Crystal record: Mg2HfZrAu4 (P4/mmm)

Mg2HfZrAu4 was built from Mg2HfZrRh4 (P4/mmm) by replacing Rh by Au.

Structure relaxed by r2SCAN in our DFT code. Relaxed separately: PBEsol (our DFT code).

Computing times, on virtual CPUs of a shared AMD EPYC server
Method | k-points | One run
r2SCAN (our DFT code) | 8×8×6 | 83 s on 1 CPU
PBEsol (our DFT code) | 8×8×6 | 43 s on 1 CPU
SCAN+rVV10 (VASP) | 8×8×6 | not given
SCAN (VASP) | 8×8×6 | not given
HSE06 (our DFT code) | 7×7×5 | 59 s on 6 CPUs
HSEsol+SOC (our DFT code) | 7×7×5 | 2.4 min on 16 CPUs
One run is the wall time to compute the 8-atom cell from scratch, at fixed geometry with those k-points, plus any analysis of its bands, orbitals and charges, which differs between methods.

The resistivity is only the part that phonons cause in a perfect, ordered crystal, by the Boltzmann equation with harmonic phonons and no thermal expansion. In tests, half of 74 compounds measured 1.1 to 2 times r2SCAN's value, or 1.2 to 2.1 times PBEsol's, in part from their defects. A quarter measured more, carbides often several times as much, and a few about a third less than was computed. Spin-orbit coupling is left out, and can matter with Au or Hf: in tests with Ta, W, Re, Ir and Pt, leaving it out put the resistivity 4 to 36% low. The mean over directions is the inverse of the mean conductivity, and is near a polycrystal's value.

data_Mg2HfZrAu4
_symmetry_space_group_name_H-M 'P4/mmm'
_symmetry_Int_Tables_number 123
_cell_length_a 4.715
_cell_length_b 4.715
_cell_length_c 6.678
_cell_angle_alpha 90
_cell_angle_beta 90
_cell_angle_gamma 90
loop_
_atom_site_label
_atom_site_fract_x
_atom_site_fract_y
_atom_site_fract_z
Mg1 0 0 0
Mg2 0.5 0.5 0.5
Zr1 0.5 0.5 0
Au1 0 0.5 0.2546
Hf1 0 0 0.5

At 0 K, r2SCAN finds no imaginary vibration in a supercell of 144 atoms, though the machine-learned potential PET-MAD-S 1.6 finds it unstable, with imaginary vibration at the zone centre (down to 35i cm⁻¹).

Property | r2SCAN | PBEsol
Formation energy (eV/atom) | −0.623 | −0.612
Volume per atom (Å³) | 18.56 | 18.22
Resistivity from phonons at 300 K (mean over directions), in μΩ cm | 26.7 | 24.9
Bulk modulus (GPa) | n/a | 133

It has no band gap in r2SCAN. It has none in HSE06 or HSEsol+SOC either. The machine-learned potential PET-MAD-S 1.6 disagrees on the bulk modulus, giving 87 GPa.